Relaxed structures: TiCo2Sn

Biaxial strain was applied to TiCo2Sn in the (001) plane. Positive strain is tensile. The atoms and the rest of the lattice relaxed, so that the only stress is the imposed one.

TiCo2Sn (P4/mmm), spin-polarized, relaxed in r2SCAN:
{"group": "P4/mmm", "cell": {"a": 3.098, "c": 5.942}, "sites": [["Co", "2h", 0.5, 0.5, 0.2695], ["Sn", "1a", 0, 0, 0], ["Ti", "1b", 0, 0, 0.5]]}

TiCo2Sn (P4/mmm), -1% biaxial strain in the (001) plane, spin-polarized, relaxed in r2SCAN:
{"group": "P4/mmm", "cell": {"a": 3.067, "c": 5.987}, "sites": [["Co", "2h", 0.5, 0.5, 0.2698], ["Sn", "1a", 0, 0, 0], ["Ti", "1b", 0, 0, 0.5]]}

TiCo2Sn (P4/mmm), -1% biaxial strain in the (001) plane, spin-polarized, relaxed in PBEsol:
{"group": "P4/mmm", "cell": {"a": 3.043, "c": 5.864}, "sites": [["Co", "2h", 0.5, 0.5, 0.2712], ["Sn", "1a", 0, 0, 0], ["Ti", "1b", 0, 0, 0.5]]}

TiCo2Sn (P4/mmm), -0.5% biaxial strain in the (001) plane, spin-polarized, relaxed in r2SCAN:
{"group": "P4/mmm", "cell": {"a": 3.082, "c": 5.965}, "sites": [["Co", "2h", 0.5, 0.5, 0.2696], ["Sn", "1a", 0, 0, 0], ["Ti", "1b", 0, 0, 0.5]]}

TiCo2Sn (P4/mmm), -0.5% biaxial strain in the (001) plane, spin-polarized, relaxed in PBEsol:
{"group": "P4/mmm", "cell": {"a": 3.058, "c": 5.839}, "sites": [["Co", "2h", 0.5, 0.5, 0.2709], ["Sn", "1a", 0, 0, 0], ["Ti", "1b", 0, 0, 0.5]]}

TiCo2Sn (P4/mmm), +0.5% biaxial strain in the (001) plane, spin-polarized, relaxed in r2SCAN:
{"group": "P4/mmm", "cell": {"a": 3.113, "c": 5.92}, "sites": [["Co", "2h", 0.5, 0.5, 0.2693], ["Sn", "1a", 0, 0, 0], ["Ti", "1b", 0, 0, 0.5]]}

TiCo2Sn (P4/mmm), +0.5% biaxial strain in the (001) plane, spin-polarized, relaxed in PBEsol:
{"group": "P4/mmm", "cell": {"a": 3.089, "c": 5.792}, "sites": [["Co", "2h", 0.5, 0.5, 0.2702], ["Sn", "1a", 0, 0, 0], ["Ti", "1b", 0, 0, 0.5]]}

TiCo2Sn (P4/mmm), +1% biaxial strain in the (001) plane, spin-polarized, relaxed in r2SCAN:
{"group": "P4/mmm", "cell": {"a": 3.128, "c": 5.899}, "sites": [["Co", "2h", 0.5, 0.5, 0.2691], ["Sn", "1a", 0, 0, 0], ["Ti", "1b", 0, 0, 0.5]]}

TiCo2Sn (P4/mmm), +1% biaxial strain in the (001) plane, spin-polarized, relaxed in PBEsol:
{"group": "P4/mmm", "cell": {"a": 3.104, "c": 5.772}, "sites": [["Co", "2h", 0.5, 0.5, 0.2699], ["Sn", "1a", 0, 0, 0], ["Ti", "1b", 0, 0, 0.5]]}

TiCo2Sn (P4/mmm), +1% biaxial strain in the (001) plane, other dimensions held, spin-polarized, relaxed in r2SCAN:
{"group": "P4/mmm", "cell": {"a": 3.128, "c": 5.942}, "sites": [["Co", "2h", 0.5, 0.5, 0.2696], ["Sn", "1a", 0, 0, 0], ["Ti", "1b", 0, 0, 0.5]]}

TiCo2Sn (P4/mmm), +1% biaxial strain in the (001) plane, other dimensions held, spin-polarized, relaxed in PBEsol:
{"group": "P4/mmm", "cell": {"a": 3.104, "c": 5.814}, "sites": [["Co", "2h", 0.5, 0.5, 0.2707], ["Sn", "1a", 0, 0, 0], ["Ti", "1b", 0, 0, 0.5]]}
